Computed properties of In4TeSeS2 (P3m1)

In4TeSeS2 was derived from In2SeS (P3m1; itself made from InSe by substitution) by replacing 50% of the Se by Te in an ordered pattern.

Our DFT code relaxed the cell in PBE+D3(BJ), with our DFT code's soft PAW datasets, plane waves to 420 eV, Gaussian smearing of 0.02 eV. That geometry also served for G0W0@PBE (VASP).

Computing times, on virtual CPUs of a shared Intel Xeon (Granite Rapids) server
Method | k-points | One run
PBE+D3(BJ) (our DFT code) | 7×7×2 | 53 s on 1 CPU
r2SCAN+D3(BJ)-ATM (our DFT code) | 7×7×2 | 26 s on 1 CPU
HSE06 (PySCF) | 4×4×1 | not given
G0W0@PBE (VASP) | 3×3×1 | not given
One run is the wall time to compute the 8-atom cell from scratch, at fixed geometry with those k-points, plus any analysis of its bands, orbitals and charges, which differs between methods.

The G0W0@PBE gap is rough, as its k-mesh is coarse. Spin-orbit coupling is left out of the properties listed below, though the crystal holds Te. The formation energy's elemental references include the S8 molecule.

The crystal is trigonal (P3m1). Its primitive cell in extended XYZ format, in Å:
8
Lattice="4.0362 0 0 -2.0181 3.4954 0 0 0 16.4859" pbc="T T T"
S 0 0 2.669
S 2.018 1.165 10.721
Te 0 0 13.725
Se 2.018 1.165 5.546
In 0 2.33 9.619
In 0 2.33 6.819
In 2.018 1.165 15.272
In 2.018 1.165 1.573

At 0 K, PBE+D3(BJ) finds no imaginary vibration at the zone centre, though r2SCAN+D3(BJ)-ATM in our DFT code finds a vibration that is very soft or unstable. Its PBE+D3(BJ) energy of mixing from In2SeS and In2TeS in the P3m1 structure is +4 meV/atom.

Property | Method and value
Band gap (eV) | PBE+D3(BJ) gives 0.19, G0W0@PBE gives 0.61
Formation energy (eV/atom) | PBE+D3(BJ) gives −0.459
Volume per atom (Å³) | PBE+D3(BJ) gives 29.07
Bulk modulus (GPa) | PBE+D3(BJ) gives 27

The PBE+D3(BJ) gap is so narrow that the bands may be crossed or inverted. r2SCAN+D3(BJ)-ATM in our DFT code disagrees on the formation energy, giving −0.624 eV/atom.